Relaxed structures: Ba2CdH6

In Ba2CdH6, every Ba atom was replaced by Ca or Sr. Each began in the structure of Ba2CdH6, and the atoms and the lattice relaxed within its symmetry.

Ba2CdH6 (Fm-3m), relaxed in LDA (Quantum ESPRESSO):
{"group": "Fm-3m", "cell": {"a": 7.944}, "sites": [["Ba", "8c", 0.25, 0.25, 0.25], ["Cd", "4a", 0, 0, 0], ["H", "24e", 0, 0, 0.2478]]}

Ca2CdH6 (Fm-3m), unstable to distortion according to a learned potential, relaxed in PBEsol (our DFT code):
{"group": "Fm-3m", "cell": {"a": 7.281}, "sites": [["Ca", "8c", 0.25, 0.25, 0.25], ["Cd", "4a", 0, 0, 0], ["H", "24e", 0, 0, 0.2682]]}

Ca2CdH6 (Fm-3m), unstable to distortion according to a learned potential, relaxed in TM (VASP):
{"group": "Fm-3m", "cell": {"a": 7.329}, "sites": [["Ca", "8c", 0.25, 0.25, 0.25], ["Cd", "4a", 0, 0, 0], ["H", "24e", 0, 0, 0.2673]]}

Sr2CdH6 (Fm-3m), unstable to distortion according to a learned potential, relaxed in PBEsol (our DFT code):
{"group": "Fm-3m", "cell": {"a": 7.646}, "sites": [["Cd", "4a", 0, 0, 0], ["H", "24e", 0, 0, 0.2581], ["Sr", "8c", 0.25, 0.25, 0.25]]}

Sr2CdH6 (Fm-3m), unstable to distortion according to a learned potential, relaxed in LDA (Quantum ESPRESSO):
{"group": "Fm-3m", "cell": {"a": 7.541}, "sites": [["Cd", "4a", 0, 0, 0], ["H", "24e", 0, 0, 0.26], ["Sr", "8c", 0.25, 0.25, 0.25]]}

Sr2CdH6 (Fm-3m), unstable to distortion according to a learned potential, relaxed in r2SCAN+D3(BJ) (our DFT code):
{"group": "Fm-3m", "cell": {"a": 7.715}, "sites": [["Cd", "4a", 0, 0, 0], ["H", "24e", 0, 0, 0.2554], ["Sr", "8c", 0.25, 0.25, 0.25]]}

Sr2CdH6 (Fm-3m), held on the lattice of Ba2CdH6, relaxed in r2SCAN (our DFT code):
{"group": "Fm-3m", "cell": {"a": 8.173}, "sites": [["Cd", "4a", 0, 0, 0], ["H", "24e", 0, 0, 0.2461], ["Sr", "8c", 0.25, 0.25, 0.25]]}

Sr2CdH6 (Fm-3m), held on the lattice of Ba2CdH6, relaxed in PBEsol (our DFT code):
{"group": "Fm-3m", "cell": {"a": 8.022}, "sites": [["Cd", "4a", 0, 0, 0], ["H", "24e", 0, 0, 0.2496], ["Sr", "8c", 0.25, 0.25, 0.25]]}

Sr2CdH6 (Fm-3m), held on the lattice of Ba2CdH6, relaxed in TM (VASP):
{"group": "Fm-3m", "cell": {"a": 8.075}, "sites": [["Cd", "4a", 0, 0, 0], ["H", "24e", 0, 0, 0.2496], ["Sr", "8c", 0.25, 0.25, 0.25]]}
